Relaxed structures: WN2

Films of WN2 with (11-20) faces were cut to different thicknesses. Each has the bulk's composition, and bare surfaces. The in-plane lattice was held at the bulk's, and all atoms relaxed.

WN2 (P63/mmc), relaxed in PBE (Quantum ESPRESSO):
{"group": "P6_3/mmc", "cell": {"a": 2.932, "c": 7.793}, "sites": [["N", "4e", 0, 0, 0.0902], ["W", "2d", "1/3", "2/3", 0.75]]}

The (11-20) surface of WN2 (P63/mmc), 4.4 Å film, relaxed in PBE (Quantum ESPRESSO):
18
Lattice="7.7932 0 0 0 5.0789 0 0 0 15.9345" pbc="T T F"
N 0.653 2.473 6.513
N 3.243 2.473 6.513
N 4.55 2.606 6.513
N 7.14 2.606 6.513
W 1.948 1.025 6.63
W 5.845 4.054 6.63
N 4.574 0.039 7.967
N 7.116 0.039 7.967
W 5.845 1.598 7.967
W 1.948 3.481 7.967
N 0.677 5.04 7.967
N 3.219 5.04 7.967
W 1.948 1.025 9.304
W 5.845 4.054 9.304
N 0.653 2.473 9.422
N 3.243 2.473 9.422
N 4.55 2.606 9.422
N 7.14 2.606 9.422

The (11-20) surface of WN2 (P63/mmc), 5.9 Å film, relaxed in PBE (Quantum ESPRESSO):
24
Lattice="7.7932 0 0 0 5.0789 0 0 0 17.4018" pbc="T T F"
N 0.658 2.468 6.516
N 3.238 2.468 6.516
N 4.555 2.611 6.516
N 7.135 2.611 6.516
W 1.948 0.994 6.66
W 5.845 4.085 6.66
W 5.845 1.631 7.911
W 1.948 3.448 7.911
N 0.69 0.031 8.02
N 3.207 0.031 8.02
N 4.586 5.048 8.02
N 7.103 5.048 8.02
N 4.586 2.509 9.382
N 7.103 2.509 9.382
N 0.69 2.57 9.382
N 3.207 2.57 9.382
W 1.948 0.908 9.491
W 5.845 4.171 9.491
W 5.845 1.546 10.742
W 1.948 3.533 10.742
N 4.555 0.071 10.885
N 7.135 0.071 10.885
N 0.658 5.008 10.885
N 3.238 5.008 10.885

The (11-20) surface of WN2 (P63/mmc), 7.3 Å film, relaxed in PBE (Quantum ESPRESSO):
30
Lattice="7.7932 0 0 0 5.0789 0 0 0 18.869" pbc="T T F"
N 0.662 2.475 6.528
N 3.235 2.475 6.528
N 4.558 2.604 6.528
N 7.132 2.604 6.528
W 1.948 0.986 6.639
W 5.845 4.093 6.639
W 5.845 1.63 7.934
W 1.948 3.449 7.934
N 0.689 0.005 7.989
N 3.208 0.005 7.989
N 4.586 5.074 7.989
N 7.104 5.074 7.989
W 1.948 0.863 9.435
N 4.602 2.498 9.435
N 7.088 2.498 9.435
N 0.706 2.581 9.435
N 3.191 2.581 9.435
W 5.845 4.216 9.435
N 0.689 0.005 10.88
N 3.208 0.005 10.88
W 5.845 1.63 10.935
W 1.948 3.449 10.935
N 4.586 5.074 10.88
N 7.104 5.074 10.88
W 1.948 0.986 12.23
W 5.845 4.093 12.23
N 0.662 2.475 12.341
N 3.235 2.475 12.341
N 4.558 2.604 12.341
N 7.132 2.604 12.341

The (11-20) surface of WN2 (P63/mmc), 8.8 Å film, relaxed in PBE (Quantum ESPRESSO):
36
Lattice="7.7932 0 0 0 5.0789 0 0 0 20.3363" pbc="T T F"
N 0.659 2.465 6.512
N 3.238 2.465 6.512
N 4.556 2.614 6.512
N 7.134 2.614 6.512
W 1.948 0.986 6.65
W 5.845 4.093 6.65
W 5.845 1.634 7.919
W 1.948 3.445 7.919
N 0.69 0.002 8.006
N 3.207 0.002 8.006
N 4.586 5.077 8.006
N 7.104 5.077 8.006
N 4.599 2.512 9.411
N 7.091 2.512 9.411
N 0.702 2.567 9.411
N 3.194 2.567 9.411
W 1.948 0.865 9.452
W 5.845 4.214 9.452
N 0.702 0.027 10.926
N 3.194 0.027 10.926
W 5.845 1.674 10.885
W 1.948 3.405 10.885
N 4.599 5.052 10.926
N 7.091 5.052 10.926
N 0.69 2.541 12.33
N 3.207 2.541 12.33
N 4.586 2.538 12.33
N 7.104 2.538 12.33
W 1.948 0.906 12.418
W 5.845 4.173 12.418
W 5.845 1.553 13.686
W 1.948 3.526 13.686
N 4.556 0.075 13.824
N 7.134 0.075 13.824
N 0.659 5.004 13.824
N 3.238 5.004 13.824
